Relaxed structures: Mg6Pt2Ag

Films of Mg6Pt2Ag with (10-11) faces were cut to different thicknesses. Each has the bulk's composition, and bare surfaces. Indices refer to the conventional cell of the ordered crystal (P-3m1). The in-plane lattice was held at the bulk's, and all atoms relaxed.

The (10-11) surface of Mg6Pt2Ag (P-3m1), 3.6 Å film, relaxed in r2SCAN:
9
Lattice="4.6068 0 0 -2.3034 9.4962 0 0 0 16.0975" pbc="T T F"
Mg 2.303 3.779 6.343
Mg 0 0.524 7.021
Pt 0 4.687 7.375
Mg 0 7.286 7.523
Ag 2.303 1.677 8.049
Mg 2.303 5.563 8.574
Pt 2.303 8.163 8.723
Mg 0 2.83 9.077
Mg 0 9.07 9.755

The (10-11) surface of Mg6Pt2Ag (P-3m1), 3.6 Å film, relaxed in PBEsol:
9
Lattice="4.5946 0 0 -2.2973 9.467 0 0 0 16.0975" pbc="T T F"
Mg 2.297 3.876 6.496
Mg 0 0.792 6.809
Mg 0 7.149 7.362
Pt 0 4.526 7.661
Ag 2.297 1.671 8.049
Pt 2.297 8.284 8.437
Mg 2.297 5.661 8.736
Mg 0 2.55 9.289
Mg 0 8.934 9.602

The (10-11) surface of Mg6Pt2Ag (P-3m1), 7.2 Å film, relaxed in r2SCAN:
18
Lattice="4.6068 0 0 -2.3034 9.4962 0 0 0 19.7079" pbc="T T F"
Mg 2.303 4.537 6.337
Mg 0 7.869 6.98
Mg 0 2.55 7.276
Pt 0 5.206 7.546
Ag 2.303 1.28 7.657
Pt 2.303 9.213 8.284
Mg 2.303 6.583 8.463
Mg 2.303 3.694 9.26
Mg 0 8.951 9.635
Mg 0 5.575 10.073
Mg 0 1.335 10.448
Mg 2.303 7.943 11.245
Pt 2.303 5.313 11.424
Ag 0 3.749 12.051
Pt 0 9.32 12.162
Mg 2.303 2.479 12.432
Mg 0 6.656 12.728
Mg 0 0.492 13.371

The (10-11) surface of Mg6Pt2Ag (P-3m1), 7.2 Å film, relaxed in PBEsol:
18
Lattice="4.5946 0 0 -2.2973 9.467 0 0 0 19.7079" pbc="T T F"
Mg 2.297 4.527 6.331
Mg 0 7.895 6.966
Mg 0 2.548 7.276
Pt 0 5.214 7.538
Ag 2.297 1.297 7.718
Pt 2.297 9.206 8.264
Mg 2.297 6.579 8.441
Mg 2.297 3.688 9.271
Mg 0 8.902 9.641
Mg 0 5.579 10.067
Mg 0 1.327 10.437
Mg 2.297 7.902 11.267
Pt 2.297 5.275 11.444
Ag 0 3.717 11.99
Pt 0 9.268 12.17
Mg 2.297 2.467 12.432
Mg 0 6.586 12.742
Mg 0 0.487 13.377

The (10-11) surface of Mg6Pt2Ag (P-3m1), 10.8 Å film, relaxed in r2SCAN:
27
Lattice="4.6068 0 0 -2.3034 9.4962 0 0 0 23.3183" pbc="T T F"
Ag 2.303 0.223 6.526
Mg 0 1.605 6.83
Mg 2.303 3.477 7.034
Mg 0 6.9 7.199
Pt 2.303 8.532 7.983
Pt 0 4.092 8.351
Mg 2.303 5.914 8.634
Mg 0 9.171 9.149
Mg 0 1.483 9.73
Mg 2.303 3.444 10.083
Mg 0 5.788 10.483
Mg 2.303 8.137 10.689
Pt 2.303 0.992 11.442
Ag 0 3.353 11.659
Pt 2.303 5.714 11.877
Mg 0 8.065 12.63
Mg 0 0.918 12.835
Mg 2.303 3.262 13.235
Mg 0 5.224 13.589
Mg 2.303 7.031 14.169
Mg 2.303 0.792 14.685
Pt 0 2.614 14.967
Pt 0 7.67 15.335
Mg 2.303 9.302 16.119
Mg 2.303 3.229 16.284
Mg 0 5.102 16.488
Ag 2.303 6.483 16.793

The (10-11) surface of Mg6Pt2Ag (P-3m1), 10.8 Å film, relaxed in PBEsol:
27
Lattice="4.5946 0 0 -2.2973 9.467 0 0 0 23.3183" pbc="T T F"
Ag 2.297 0.219 6.571
Mg 0 1.589 6.808
Mg 2.297 3.43 7.057
Mg 0 6.891 7.199
Pt 2.297 8.508 7.981
Pt 0 4.086 8.365
Mg 2.297 5.89 8.629
Mg 0 9.146 9.169
Mg 0 1.488 9.711
Mg 2.297 3.433 10.087
Mg 0 5.775 10.488
Mg 2.297 8.106 10.689
Pt 2.297 1.004 11.447
Ag 0 3.343 11.659
Pt 2.297 5.681 11.871
Mg 0 8.047 12.63
Mg 0 0.91 12.83
Mg 2.297 3.253 13.231
Mg 0 5.198 13.608
Mg 2.297 7.007 14.149
Mg 2.297 0.796 14.69
Pt 0 2.599 14.954
Pt 0 7.644 15.338
Mg 2.297 9.261 16.119
Mg 2.297 3.256 16.261
Mg 0 5.096 16.51
Ag 2.297 6.467 16.748

The (10-11) surface of Mg6Pt2Ag (P-3m1), 14.4 Å film, relaxed in r2SCAN:
36
Lattice="4.6068 0 0 -2.3034 9.4962 0 0 0 26.9287" pbc="T T F"
Ag 2.303 0.204 6.444
Mg 0 1.585 6.781
Mg 2.303 3.448 7.068
Mg 0 6.89 7.18
Pt 2.303 8.524 7.912
Pt 0 4.129 8.333
Mg 2.303 5.919 8.621
Mg 0 9.213 9.073
Mg 0 1.552 9.706
Mg 2.303 3.484 10.131
Mg 0 5.749 10.481
Mg 2.303 8.172 10.612
Pt 2.303 0.981 11.386
Ag 0 3.377 11.728
Pt 2.303 5.817 11.942
Mg 0 7.947 12.421
Mg 0 0.903 12.776
Mg 2.303 3.111 13.248
Mg 0 5.272 13.681
Mg 2.303 7.479 14.153
Mg 2.303 0.436 14.508
Pt 0 2.566 14.986
Ag 2.303 5.005 15.2
Pt 0 7.402 15.543
Mg 0 0.211 16.317
Mg 2.303 2.634 16.448
Mg 0 4.898 16.797
Mg 2.303 6.831 17.222
Mg 0 8.666 17.855
Mg 0 2.463 18.308
Pt 2.303 4.253 18.595
Pt 2.303 9.355 19.017
Mg 2.303 1.493 19.748
Mg 0 4.935 19.861
Mg 2.303 6.797 20.148
Ag 0 8.178 20.485

The (10-11) surface of Mg6Pt2Ag (P-3m1), 14.4 Å film, relaxed in PBEsol:
36
Lattice="4.5946 0 0 -2.2973 9.467 0 0 0 26.9287" pbc="T T F"
Ag 2.297 0.2 6.494
Mg 0 1.571 6.763
Mg 2.297 3.394 7.102
Mg 0 6.884 7.183
Pt 2.297 8.503 7.917
Pt 0 4.122 8.352
Mg 2.297 5.894 8.611
Mg 0 9.187 9.1
Mg 0 1.55 9.691
Mg 2.297 3.479 10.147
Mg 0 5.729 10.493
Mg 2.297 8.135 10.616
Pt 2.297 0.987 11.404
Ag 0 3.351 11.729
Pt 2.297 5.79 11.964
Mg 0 7.915 12.428
Mg 0 0.894 12.775
Mg 2.297 3.114 13.251
Mg 0 5.243 13.678
Mg 2.297 7.463 14.154
Mg 2.297 0.442 14.501
Pt 0 2.567 14.965
Ag 2.297 5.006 15.2
Pt 0 7.37 15.525
Mg 0 0.222 16.313
Mg 2.297 2.628 16.436
Mg 0 4.878 16.782
Mg 2.297 6.807 17.238
Mg 0 8.636 17.829
Mg 0 2.463 18.317
Pt 2.297 4.235 18.577
Pt 2.297 9.321 19.012
Mg 2.297 1.473 19.745
Mg 0 4.963 19.827
Mg 2.297 6.786 20.165
Ag 0 8.156 20.434
